Relaxed structures: ScHfCuGa

One point defect at a time was put into ScHfCuGa: Ga-on-Sc antisite; Sc-on-Cu antisite; Hf vacancy. The perfect cell has 32 atoms. Its lattice was held, and the atoms relaxed.

A neutral Ga-on-Sc antisite in ScHfCuGa (F-43m), 32-atom cell, spin-polarized, relaxed in r2SCAN:
{"group": "F-43m", "cell": {"a": 13.104}, "sites": [["Cu", "16e", 0.1201, 0.1201, 0.6201], ["Cu", "16e", 0.1211, 0.1211, 0.1211], ["Ga", "4a", 0, 0, 0], ["Ga", "16e", 0.1222, 0.1222, 0.3778], ["Ga", "16e", 0.1254, 0.1254, 0.8746], ["Hf", "4c", 0.25, 0.25, 0.25], ["Hf", "4d", 0.25, 0.25, 0.75], ["Hf", "24f", 0, 0, 0.2413], ["Sc", "4b", 0, 0, 0.5], ["Sc", "24g", 0.0002, 0.25, 0.75]]}

A neutral Ga-on-Sc antisite in ScHfCuGa (F-43m), 32-atom cell, spin-polarized, relaxed in PBEsol:
{"group": "F-43m", "cell": {"a": 13.007}, "sites": [["Cu", "16e", 0.1209, 0.1209, 0.6209], ["Cu", "16e", 0.121, 0.121, 0.121], ["Ga", "4a", 0, 0, 0], ["Ga", "16e", 0.1226, 0.1226, 0.3774], ["Ga", "16e", 0.1261, 0.1261, 0.8739], ["Hf", "4c", 0.25, 0.25, 0.25], ["Hf", "4d", 0.25, 0.25, 0.75], ["Hf", "24f", 0, 0, 0.2412], ["Sc", "4b", 0, 0, 0.5], ["Sc", "24g", 0.0001, 0.25, 0.25]]}

A neutral Sc-on-Cu antisite in ScHfCuGa (F-43m), 32-atom cell, spin-polarized, relaxed in r2SCAN:
{"group": "F-43m", "cell": {"a": 13.104}, "sites": [["Cu", "4c", 0.25, 0.25, 0.25], ["Cu", "24f", 0, 0, 0.2529], ["Ga", "4a", 0, 0, 0], ["Ga", "4b", 0, 0, 0.5], ["Ga", "24g", 0.0093, 0.25, 0.75], ["Hf", "16e", 0.1188, 0.1188, 0.8812], ["Hf", "16e", 0.1276, 0.1276, 0.3724], ["Sc", "4d", 0.25, 0.25, 0.75], ["Sc", "16e", 0.1204, 0.1204, 0.6204], ["Sc", "16e", 0.1274, 0.1274, 0.1274]]}

A neutral Sc-on-Cu antisite in ScHfCuGa (F-43m), 32-atom cell, spin-polarized, relaxed in PBEsol:
{"group": "F-43m", "cell": {"a": 13.007}, "sites": [["Cu", "4c", 0.25, 0.25, 0.25], ["Cu", "24f", 0, 0, 0.2542], ["Ga", "4a", 0, 0, 0], ["Ga", "4b", 0, 0, 0.5], ["Ga", "24g", 0.0092, 0.25, 0.75], ["Hf", "16e", 0.119, 0.119, 0.881], ["Hf", "16e", 0.1277, 0.1277, 0.3723], ["Sc", "4d", 0.25, 0.25, 0.75], ["Sc", "16e", 0.1208, 0.1208, 0.6208], ["Sc", "16e", 0.1274, 0.1274, 0.1274]]}

A neutral Hf vacancy in ScHfCuGa (F-43m), 32-atom cell, spin-polarized, relaxed in r2SCAN:
{"group": "Imm2", "cell": {"a": 9.266, "b": 9.266, "c": 13.104}, "sites": [["Cu", "4c", 0.2182, 0, 0.6188], ["Cu", "4c", 0.2306, 0, 0.1242], ["Cu", "4d", 0, 0.2738, 0.3731], ["Cu", "4d", 0, 0.2772, 0.8763], ["Ga", "4c", 0.2297, 0.5, 0.3715], ["Ga", "4c", 0.2329, 0.5, 0.875], ["Ga", "4d", 0, 0.2343, 0.1252], ["Ga", "4d", 0, 0.2388, 0.6253], ["Hf", "2a", 0, 0, 0.2588], ["Hf", "2a", 0, 0, 0.7609], ["Hf", "2b", 0, 0.5, 0.7414], ["Hf", "8e", 0.2495, 0.2483, 0.9974], ["Sc", "2a", 0, 0, 0.4896], ["Sc", "2a", 0, 0, 0.9901], ["Sc", "2b", 0, 0.5, 0.0273], ["Sc", "2b", 0, 0.5, 0.5058], ["Sc", "8e", 0.2431, 0.2564, 0.2476]]}

A neutral Hf vacancy in ScHfCuGa (F-43m), 32-atom cell, spin-polarized, relaxed in PBEsol:
{"group": "Imm2", "cell": {"a": 9.197, "b": 9.197, "c": 13.007}, "sites": [["Cu", "4c", 0.2155, 0, 0.6196], ["Cu", "4c", 0.2231, 0, 0.1231], ["Cu", "4d", 0, 0.2849, 0.8835], ["Cu", "4d", 0, 0.2892, 0.3623], ["Ga", "4c", 0.2234, 0.5, 0.3673], ["Ga", "4c", 0.2301, 0.5, 0.8779], ["Ga", "4d", 0, 0.231, 0.1273], ["Ga", "4d", 0, 0.2366, 0.6247], ["Hf", "2a", 0, 0, 0.2631], ["Hf", "2a", 0, 0, 0.7626], ["Hf", "2b", 0, 0.5, 0.741], ["Hf", "8e", 0.2489, 0.2536, 0.4961], ["Sc", "2a", 0, 0, 0.4887], ["Sc", "2a", 0, 0, 0.9877], ["Sc", "2b", 0, 0.5, 0.0359], ["Sc", "2b", 0, 0.5, 0.5084], ["Sc", "8e", 0.2471, 0.253, 0.2475]]}
